Relaxed structures: HfZrO4

Biaxial strain was applied to HfZrO4 in the (001) plane. Positive strain is tensile. The atoms and the rest of the lattice relaxed, so that the only stress is the imposed one.

HfZrO4 (P-4m2), -2% biaxial strain in the (001) plane, relaxed in PBEsol (VASP):
{"group": "P-4m2", "cell": {"a": 3.498, "c": 5.204}, "sites": [["Hf", "1c", 0.5, 0.5, 0.5], ["O", "2g", 0, 0.5, 0.2068], ["O", "2g", 0, 0.5, 0.7024], ["Zr", "1a", 0, 0, 0]]}

HfZrO4 (P-4m2), -1% biaxial strain in the (001) plane, relaxed in PBEsol (VASP):
{"group": "P-4m2", "cell": {"a": 3.533, "c": 5.177}, "sites": [["Hf", "1c", 0.5, 0.5, 0.5], ["O", "2g", 0, 0.5, 0.2058], ["O", "2g", 0, 0.5, 0.7014], ["Zr", "1a", 0, 0, 0]]}

HfZrO4 (P-4m2), +1% biaxial strain in the (001) plane, relaxed in PBEsol (VASP):
{"group": "P-4m2", "cell": {"a": 3.605, "c": 5.134}, "sites": [["Hf", "1c", 0.5, 0.5, 0.5], ["O", "2g", 0, 0.5, 0.203], ["O", "2g", 0, 0.5, 0.6987], ["Zr", "1a", 0, 0, 0]]}

HfZrO4 (P-4m2), +2% biaxial strain in the (001) plane, relaxed in PBEsol (VASP):
{"group": "P-4m2", "cell": {"a": 3.641, "c": 5.115}, "sites": [["Hf", "1c", 0.5, 0.5, 0.5], ["O", "2g", 0, 0.5, 0.2012], ["O", "2g", 0, 0.5, 0.6971], ["Zr", "1a", 0, 0, 0]]}

HfZrO4 (P-4m2), +2% biaxial strain in the (001) plane, other dimensions held, relaxed in PBEsol (VASP):
{"group": "P-4m2", "cell": {"a": 3.641, "c": 5.154}, "sites": [["Hf", "1c", 0.5, 0.5, 0.5], ["O", "2g", 0, 0.5, 0.1988], ["O", "2g", 0, 0.5, 0.6946], ["Zr", "1a", 0, 0, 0]]}
